Crystal record: LaYCu2Hf4N8 (Amm2)

LaYCu2Hf4N8 was modelled from LaCuHf2N4 (Cmcm) by replacing 50% of the La by Y in an ordered pattern.

Method
The DFT code relaxed the cell in HSE06, with the DFT code's soft PAW datasets, plane waves to 420 eV, Gaussian smearing of 0.02 eV, and energies, forces and stresses corrected to twice the k-points along each axis by r2SCAN's change. A copy was also relaxed with r2SCAN.

Computing times, on virtual CPUs of a shared AMD EPYC server
Method | k-points | One run
HSE06 | 6×6×2 | 2.5 min on 4 CPUs
r2SCAN | 8×8×2 | 2.5 min on 1 CPU
r2SCAN+SOC | 8×8×2 | 1.9 min on 4 CPUs
HISS | 6×6×2 | 1.7 min on 4 CPUs
One run is the wall time to compute the 16-atom cell from scratch, at fixed geometry with those k-points, plus any analysis of its bands, orbitals and charges, which differs between methods. Semilocal runs correct the energies, forces and stresses of HSE06 and HISS for a coarse k-mesh, and a single run's time leaves them out.

The HSE06 k-mesh is coarse, which can put its gap about 0.05 eV off.

Structure
The crystal is orthorhombic (Amm2). Its primitive cell in extended XYZ format, in Å:
16
Lattice="1.6341 -5.4095 0 1.6341 5.4095 0 0 0 11.1526" pbc="T T T"
N 1.634 5.385 11.152
N 1.634 5.385 5.577
N 1.634 -0.474 2.788
N 1.634 0.602 8.364
N 1.634 -2.569 6.719
N 1.634 2.513 4.342
N 1.634 2.513 1.234
N 1.634 -2.569 10.009
Cu 1.634 3.717 2.788
Cu 1.634 -3.656 8.364
Y 1.634 -4.267 2.788
La 1.634 4.279 8.364
Hf 1.634 -1.455 0.654
Hf 1.634 1.436 10.551
Hf 1.634 1.436 6.178
Hf 1.634 -1.455 4.923

Stability
At 0 K, PBEsol in a DFT program finds no imaginary vibration at the zone centre, though the machine-learned potential PET-OMAD-S finds it unstable, with imaginary vibration in a supercell of 64 atoms (down to 28i cm⁻¹). Its HSE06 energy of mixing from LaCuHf2N4 and YCuHf2N4 in the Cmcm structure is +4 meV/atom.

Properties
Band gap (eV): HSE06 gives 1.10, r2SCAN gives 0.42
Formation energy (eV/atom): HSE06 gives −1.387, r2SCAN gives −1.520
Volume per atom (Å³): HSE06 gives 12.32, r2SCAN gives 12.34
Bulk modulus (GPa): HSE06 gives 206, r2SCAN gives 208

In HSE06 the gap is indirect. The hybrid HISS in a DFT program disagrees on the band gap, giving 1.49 eV. PBEsol in a DFT program disagrees on the band gap, giving 0.09 eV.